Relaxed structures: Pt3In7

In Pt3In7, one In atom in 28 (4-fold site) was replaced by Li, Ti or V. All runs used one cell of 40 atoms, in which the atoms and the lattice relaxed.

Pt3In7 (Im-3m), relaxed in HSE12s:
{"group": "Im-3m", "cell": {"a": 9.485}, "sites": [["In", "12d", 0, 0.25, 0.5], ["In", "16f", 0.1629, 0.1629, 0.1629], ["Pt", "12e", 0, 0, 0.3459]]}

Li substituting for In (4-fold site) in Pt3In7 (Im-3m), 1 in 28, relaxed in r2SCAN:
{"group": "P-4m2", "cell": {"a": 9.47, "c": 9.519}, "sites": [["In", "1a", 0, 0, 0], ["In", "1b", 0.5, 0.5, 0], ["In", "1c", 0.5, 0.5, 0.5], ["In", "4j", 0, 0.2458, 0.737], ["In", "4k", 0.2493, 0.5, 0.7493], ["In", "8l", 0.1623, 0.334, 0.4095], ["In", "8l", 0.1631, 0.3383, 0.084], ["Li", "1d", 0, 0, 0.5], ["Pt", "2g", 0, 0.5, 0.5903], ["Pt", "2g", 0, 0.5, 0.8995], ["Pt", "4j", 0, 0.1552, 0.2444], ["Pt", "4k", 0.3443, 0.5, 0.2504]]}

Li substituting for In (4-fold site) in Pt3In7 (Im-3m), 1 in 28, relaxed in PBEsol:
{"group": "P-4m2", "cell": {"a": 9.415, "c": 9.456}, "sites": [["In", "1a", 0, 0, 0], ["In", "1b", 0.5, 0.5, 0], ["In", "1c", 0.5, 0.5, 0.5], ["In", "4j", 0, 0.2462, 0.7378], ["In", "4k", 0.2494, 0.5, 0.7495], ["In", "8l", 0.1625, 0.334, 0.4098], ["In", "8l", 0.1632, 0.338, 0.084], ["Li", "1d", 0, 0, 0.5], ["Pt", "2g", 0, 0.5, 0.5911], ["Pt", "2g", 0, 0.5, 0.8995], ["Pt", "4j", 0, 0.1547, 0.2453], ["Pt", "4k", 0.3448, 0.5, 0.2503]]}

Li substituting for In (4-fold site) in Pt3In7 (Im-3m), 1 in 28, relaxed in HSE06:
{"group": "P-4m2", "cell": {"a": 9.465, "c": 9.508}, "sites": [["In", "1a", 0, 0, 0], ["In", "1b", 0.5, 0.5, 0], ["In", "1c", 0.5, 0.5, 0.5], ["In", "4j", 0, 0.2457, 0.7367], ["In", "4k", 0.2493, 0.5, 0.7499], ["In", "8l", 0.1622, 0.3346, 0.4093], ["In", "8l", 0.1629, 0.3385, 0.0843], ["Li", "1d", 0, 0, 0.5], ["Pt", "2g", 0, 0.5, 0.5916], ["Pt", "2g", 0, 0.5, 0.8988], ["Pt", "4j", 0, 0.1546, 0.2449], ["Pt", "4k", 0.3454, 0.5, 0.2503]]}

Li substituting for In (4-fold site) in Pt3In7 (Im-3m), 1 in 28, relaxed in HSE12s:
{"group": "P-4m2", "cell": {"a": 9.454, "c": 9.497}, "sites": [["In", "1a", 0, 0, 0], ["In", "1b", 0.5, 0.5, 0], ["In", "1c", 0.5, 0.5, 0.5], ["In", "4j", 0, 0.2457, 0.7369], ["In", "4k", 0.2493, 0.5, 0.7499], ["In", "8l", 0.1621, 0.3347, 0.4092], ["In", "8l", 0.1629, 0.3386, 0.0844], ["Li", "1d", 0, 0, 0.5], ["Pt", "2g", 0, 0.5, 0.5917], ["Pt", "2g", 0, 0.5, 0.8989], ["Pt", "4j", 0, 0.1548, 0.2447], ["Pt", "4k", 0.3454, 0.5, 0.2503]]}

Ti substituting for In (4-fold site) in Pt3In7 (Im-3m), 1 in 28, relaxed in r2SCAN:
{"group": "P-4m2", "cell": {"a": 9.496, "c": 9.464}, "sites": [["In", "1a", 0, 0, 0], ["In", "1b", 0.5, 0.5, 0], ["In", "1c", 0.5, 0.5, 0.5], ["In", "4j", 0, 0.2498, 0.7434], ["In", "4k", 0.2509, 0.5, 0.7503], ["In", "8l", 0.1615, 0.3362, 0.0861], ["In", "8l", 0.1636, 0.3369, 0.4131], ["Pt", "2g", 0, 0.5, 0.5929], ["Pt", "2g", 0, 0.5, 0.9014], ["Pt", "4j", 0, 0.151, 0.259], ["Pt", "4k", 0.3439, 0.5, 0.2497], ["Ti", "1d", 0, 0, 0.5]]}

Ti substituting for In (4-fold site) in Pt3In7 (Im-3m), 1 in 28, relaxed in PBEsol:
{"group": "P-4m2", "cell": {"a": 9.438, "c": 9.406}, "sites": [["In", "1a", 0, 0, 0], ["In", "1b", 0.5, 0.5, 0], ["In", "1c", 0.5, 0.5, 0.5], ["In", "4j", 0, 0.2498, 0.743], ["In", "4k", 0.251, 0.5, 0.7503], ["In", "8l", 0.1617, 0.3361, 0.0859], ["In", "8l", 0.1637, 0.3367, 0.4133], ["Pt", "2g", 0, 0.5, 0.5935], ["Pt", "2g", 0, 0.5, 0.9009], ["Pt", "4j", 0, 0.1504, 0.2581], ["Pt", "4k", 0.3443, 0.5, 0.2498], ["Ti", "1d", 0, 0, 0.5]]}

Ti substituting for In (4-fold site) in Pt3In7 (Im-3m), 1 in 28, relaxed in HSE06:
{"group": "P-4m2", "cell": {"a": 9.493, "c": 9.443}, "sites": [["In", "1a", 0, 0, 0], ["In", "1b", 0.5, 0.5, 0], ["In", "1c", 0.5, 0.5, 0.5], ["In", "4j", 0, 0.25, 0.7437], ["In", "4k", 0.251, 0.5, 0.7501], ["In", "8l", 0.1613, 0.3364, 0.0862], ["In", "8l", 0.1634, 0.3376, 0.413], ["Pt", "2g", 0, 0.5, 0.594], ["Pt", "2g", 0, 0.5, 0.9005], ["Pt", "4j", 0, 0.1498, 0.2608], ["Pt", "4k", 0.3449, 0.5, 0.2497], ["Ti", "1d", 0, 0, 0.5]]}

Ti substituting for In (4-fold site) in Pt3In7 (Im-3m), 1 in 28, relaxed in HSE12s:
{"group": "P-4m2", "cell": {"a": 9.48, "c": 9.436}, "sites": [["In", "1a", 0, 0, 0], ["In", "1b", 0.5, 0.5, 0], ["In", "1c", 0.5, 0.5, 0.5], ["In", "4j", 0, 0.25, 0.7433], ["In", "4k", 0.2508, 0.5, 0.75], ["In", "8l", 0.1612, 0.3366, 0.0861], ["In", "8l", 0.1633, 0.3376, 0.4127], ["Pt", "2g", 0, 0.5, 0.5937], ["Pt", "2g", 0, 0.5, 0.9004], ["Pt", "4j", 0, 0.15, 0.2605], ["Pt", "4k", 0.3449, 0.5, 0.2497], ["Ti", "1d", 0, 0, 0.5]]}

V substituting for In (4-fold site) in Pt3In7 (Im-3m), 1 in 28, spin-polarized, relaxed in r2SCAN:
{"group": "P-4m2", "cell": {"a": 9.479, "c": 9.506}, "sites": [["In", "1a", 0, 0, 0], ["In", "1b", 0.5, 0.5, 0], ["In", "1c", 0.5, 0.5, 0.5], ["In", "4j", 0, 0.2472, 0.7362], ["In", "4k", 0.25, 0.5, 0.75], ["In", "8l", 0.1622, 0.3376, 0.0841], ["In", "8l", 0.1623, 0.3348, 0.4106], ["Pt", "2g", 0, 0.5, 0.5906], ["Pt", "2g", 0, 0.5, 0.8988], ["Pt", "4j", 0, 0.1541, 0.2486], ["Pt", "4k", 0.3441, 0.5, 0.2502], ["V", "1d", 0, 0, 0.5]]}

V substituting for In (4-fold site) in Pt3In7 (Im-3m), 1 in 28, spin-polarized, relaxed in PBEsol:
{"group": "P-4m2", "cell": {"a": 9.419, "c": 9.443}, "sites": [["In", "1a", 0, 0, 0], ["In", "1b", 0.5, 0.5, 0], ["In", "1c", 0.5, 0.5, 0.5], ["In", "4j", 0, 0.2476, 0.7357], ["In", "4k", 0.2502, 0.5, 0.7501], ["In", "8l", 0.162, 0.3371, 0.0841], ["In", "8l", 0.1625, 0.3348, 0.4109], ["Pt", "2g", 0, 0.5, 0.5909], ["Pt", "2g", 0, 0.5, 0.8981], ["Pt", "4j", 0, 0.1528, 0.2499], ["Pt", "4k", 0.3444, 0.5, 0.2501], ["V", "1d", 0, 0, 0.5]]}

V substituting for In (4-fold site) in Pt3In7 (Im-3m), 1 in 28, spin-polarized, relaxed in HSE06:
{"group": "P-4m2", "cell": {"a": 9.476, "c": 9.504}, "sites": [["In", "1a", 0, 0, 0], ["In", "1b", 0.5, 0.5, 0], ["In", "1c", 0.5, 0.5, 0.5], ["In", "4j", 0, 0.2475, 0.739], ["In", "4k", 0.25, 0.5, 0.7498], ["In", "8l", 0.1623, 0.3353, 0.4107], ["In", "8l", 0.1625, 0.3379, 0.0847], ["Pt", "2g", 0, 0.5, 0.5927], ["Pt", "2g", 0, 0.5, 0.899], ["Pt", "4j", 0, 0.1539, 0.2481], ["Pt", "4k", 0.3452, 0.5, 0.2499], ["V", "1d", 0, 0, 0.5]]}

V substituting for In (4-fold site) in Pt3In7 (Im-3m), 1 in 28, spin-polarized, relaxed in HSE12s:
{"group": "P-4m2", "cell": {"a": 9.467, "c": 9.497}, "sites": [["In", "1a", 0, 0, 0], ["In", "1b", 0.5, 0.5, 0], ["In", "1c", 0.5, 0.5, 0.5], ["In", "4j", 0, 0.2477, 0.7406], ["In", "4k", 0.2499, 0.5, 0.7497], ["In", "8l", 0.1623, 0.3355, 0.4106], ["In", "8l", 0.1626, 0.3381, 0.0849], ["Pt", "2g", 0, 0.5, 0.5928], ["Pt", "2g", 0, 0.5, 0.8994], ["Pt", "4j", 0, 0.1542, 0.2475], ["Pt", "4k", 0.3453, 0.5, 0.25], ["V", "1d", 0, 0, 0.5]]}
